Trigonal Rh3Cu3S8 from first principles

The starting structure is a calculated one from the Alexandria database (agm005696796).

Method
Structure relaxed by r2SCAN in our DFT code. Relaxed separately: PBEsol (our DFT code), the machine-learned potential PET-MAD-S 1.6 and r2SCAN+D3(BJ)-ATM (our DFT code).

Computing times, on virtual CPUs of a shared AMD EPYC server
Method | k-points | One run
r2SCAN (our DFT code) | 6×6×6 | 81 s on 1 CPU
r2SCAN (VASP) | 6×6×6 | not given
PBEsol (our DFT code) | 6×6×6 | 46 s on 1 CPU
mTASK (VASP) | 6×6×6 | not given
r2SCAN+D3(BJ)-ATM (our DFT code) | 6×6×6 | 36 s on 1 CPU
HSE06 (our DFT code) | 6×6×6 | 87 s on 8 CPUs
PET-MAD-S 1.6 | n/a | under 1 s on 1 CPU
PBEsol+DMFT (w2dynamics) | 6×6×6 | not given
One run is the wall time to compute the 14-atom cell from scratch, at fixed geometry with those k-points, plus any analysis of its bands, orbitals and charges, which differs between methods. DMFT's k-points and times are for primitive cells, which can have fewer atoms, and one run covers its bands and all the iterations of its loop.

The formation energy's elemental references include the S8 molecule. The density of states is a broadened average over interpolated bands, and can be 20% or more from the value at the Fermi level itself.

Properties
Property | r2SCAN | PBEsol | PET-MAD-S 1.6 | r2SCAN+D3(BJ)-ATM
Formation energy (eV/atom) | −0.484 | −0.429 | −0.487 | −0.534
Bulk modulus (GPa) | n/a | 118 | 105 | n/a
Density of states within 0.4 eV of E_F (states/eV per atom) | 0.63 | 0.63 | n/a | 0.62
Shear modulus (GPa) | n/a | 28 | 38 | n/a

The hybrid HSE06 in our DFT code disagrees on the density of states within 0.4 eV of E_F, giving 0.45 states/eV per atom.

Stability
At 0 K, PBEsol finds no imaginary vibration at the zone centre.

Structure
The crystal is trigonal (R-3m). Its primitive cell in extended XYZ format, in Å:
14
Lattice="3.4693 2.003 5.6347 -3.4693 2.003 5.6347 0 -4.006 5.6347" pbc="T T T"
S 0 0 4.07
S 0 0 12.834
S -1.855 1.071 7.099
S 1.855 -1.071 9.805
S 0 -2.142 7.099
S 0 2.142 9.805
S 1.855 1.071 7.099
S -1.855 -1.071 9.805
Cu 0 0 0
Cu 0 0 6.36
Cu 0 0 10.544
Rh 0 -2.003 2.817
Rh 1.735 1.001 2.817
Rh -1.735 1.001 2.817